Relaxed structures: Ba2PdCuP2

In Ba2PdCuP2, a fraction x of the Cu atoms was replaced by Au. Every composition used one cell of 12 atoms with 2 of these sites, and the atoms and the lattice relaxed.

Ba2PdCuP2 (Amm2), relaxed in r2SCAN (our DFT code):
{"group": "Amm2", "cell": {"a": 9.378, "b": 4.201, "c": 7.282}, "sites": [["Ba", "4c", 0.2504, 0, 0.0001], ["Cu", "2b", 0.5, 0, 0.6659], ["P", "2a", 0, 0, 0.6666], ["P", "2b", 0.5, 0, 0.3339], ["Pd", "2a", 0, 0, 0.3335]]}

Ba2PdCuP2 (Amm2), relaxed in PBEsol (our DFT code):
{"group": "Amm2", "cell": {"a": 9.268, "b": 4.144, "c": 7.186}, "sites": [["Ba", "4c", 0.2506, 0, 0], ["Cu", "2b", 0.5, 0, 0.6661], ["P", "2a", 0, 0, 0.6666], ["P", "2b", 0.5, 0, 0.3338], ["Pd", "2a", 0, 0, 0.3335]]}

Ba2PdCuP2 (Amm2), relaxed in SOGGA (VASP):
{"group": "Amm2", "cell": {"a": 9.225, "b": 4.126, "c": 7.155}, "sites": [["Ba", "4c", 0.2507, 0, 0], ["Cu", "2b", 0.5, 0, 0.666], ["P", "2a", 0, 0, 0.6667], ["P", "2b", 0.5, 0, 0.3337], ["Pd", "2a", 0, 0, 0.3336]]}

Ba2PdCuP2 (Amm2), relaxed in r2SCAN+SOC (our DFT code):
{"group": "Amm2", "cell": {"a": 9.378, "b": 4.201, "c": 7.281}, "sites": [["Ba", "4c", 0.2504, 0, 0.0001], ["Cu", "2b", 0.5, 0, 0.6659], ["P", "2a", 0, 0, 0.6667], ["P", "2b", 0.5, 0, 0.3339], ["Pd", "2a", 0, 0, 0.3335]]}

Ba2PdCuP2 (Amm2), relaxed in LDA (SIESTA):
{"group": "Amm2", "cell": {"a": 9.203, "b": 4.123, "c": 7.152}, "sites": [["Ba", "4c", 0.2508, 0, 0], ["Cu", "2b", 0.5, 0, 0.666], ["P", "2a", 0, 0, 0.6666], ["P", "2b", 0.5, 0, 0.3338], ["Pd", "2a", 0, 0, 0.3335]]}

Ba4Pd2CuAuP4 (Imm2), relaxed in PBEsol (our DFT code):
{"group": "Imm2", "cell": {"a": 4.188, "b": 18.557, "c": 7.279}, "sites": [["Au", "2a", 0, 0, 0.6645], ["Ba", "4d", 0, 0.1282, 0.0005], ["Ba", "4d", 0, 0.3731, 0.9985], ["Cu", "2b", 0, 0.5, 0.6687], ["P", "2a", 0, 0, 0.3204], ["P", "2b", 0, 0.5, 0.3497], ["P", "4d", 0, 0.2494, 0.6662], ["Pd", "4d", 0, 0.25, 0.3331]]}

Ba4Pd2CuAuP4 (Imm2), relaxed in SOGGA (VASP):
{"group": "Imm2", "cell": {"a": 4.169, "b": 18.467, "c": 7.243}, "sites": [["Au", "2a", 0, 0, 0.6646], ["Ba", "4d", 0, 0.128, 0.0006], ["Ba", "4d", 0, 0.3732, 0.9985], ["Cu", "2b", 0, 0.5, 0.6687], ["P", "2a", 0, 0, 0.321], ["P", "2b", 0, 0.5, 0.3487], ["P", "4d", 0, 0.2495, 0.6662], ["Pd", "4d", 0, 0.2501, 0.3332]]}

Ba4Pd2CuAuP4 (Imm2), relaxed in r2SCAN+SOC (our DFT code):
{"group": "Imm2", "cell": {"a": 4.242, "b": 18.777, "c": 7.366}, "sites": [["Au", "2a", 0, 0, 0.3354], ["Ba", "4d", 0, 0.1279, 0.9998], ["Ba", "4d", 0, 0.3736, 0.0009], ["Cu", "2b", 0, 0.5, 0.3323], ["P", "2a", 0, 0, 0.6787], ["P", "2b", 0, 0.5, 0.651], ["P", "4d", 0, 0.2496, 0.3337], ["Pd", "4d", 0, 0.25, 0.6668]]}

Ba4Pd2CuAuP4 (Imm2), relaxed in HSE06 (our DFT code):
{"group": "Imm2", "cell": {"a": 4.252, "b": 18.662, "c": 7.391}, "sites": [["Au", "2a", 0, 0, 0.3362], ["Ba", "4d", 0, 0.1272, 0.9994], ["Ba", "4d", 0, 0.3737, 0.0013], ["Cu", "2b", 0, 0.5, 0.3324], ["P", "2a", 0, 0, 0.6768], ["P", "2b", 0, 0.5, 0.6527], ["P", "4d", 0, 0.2498, 0.3336], ["Pd", "4d", 0, 0.2501, 0.6667]]}

Ba4Pd2CuAuP4 (Imm2), relaxed in LDA (SIESTA):
{"group": "Imm2", "cell": {"a": 4.167, "b": 18.429, "c": 7.247}, "sites": [["Au", "2a", 0, 0, 0.3358], ["Ba", "4d", 0, 0.1281, 0.9994], ["Ba", "4d", 0, 0.3733, 0.0018], ["Cu", "2b", 0, 0.5, 0.331], ["P", "2a", 0, 0, 0.6802], ["P", "2b", 0, 0.5, 0.6495], ["P", "4d", 0, 0.2493, 0.3338], ["Pd", "4d", 0, 0.25, 0.6668]]}

Ba2PdAuP2 (Amm2), relaxed in r2SCAN (our DFT code):
{"group": "Amm2", "cell": {"a": 9.375, "b": 4.307, "c": 7.461}, "sites": [["Au", "2b", 0.5, 0, 0.6668], ["Ba", "4c", 0.2409, 0, 0], ["P", "2a", 0, 0, 0.6664], ["P", "2b", 0.5, 0, 0.3332], ["Pd", "2a", 0, 0, 0.3335]]}

Ba2PdAuP2 (Amm2), relaxed in PBEsol (our DFT code):
{"group": "Amm2", "cell": {"a": 9.271, "b": 4.25, "c": 7.366}, "sites": [["Au", "2b", 0.5, 0, 0.6667], ["Ba", "4c", 0.2407, 0, 0.0001], ["P", "2a", 0, 0, 0.6664], ["P", "2b", 0.5, 0, 0.3332], ["Pd", "2a", 0, 0, 0.3335]]}

Ba2PdAuP2 (Amm2), relaxed in r2SCAN+SOC (our DFT code):
{"group": "Amm2", "cell": {"a": 9.388, "b": 4.295, "c": 7.449}, "sites": [["Au", "2b", 0.5, 0, 0.6664], ["Ba", "4c", 0.2408, 0, 0], ["P", "2a", 0, 0, 0.6665], ["P", "2b", 0.5, 0, 0.3337], ["Pd", "2a", 0, 0, 0.3335]]}
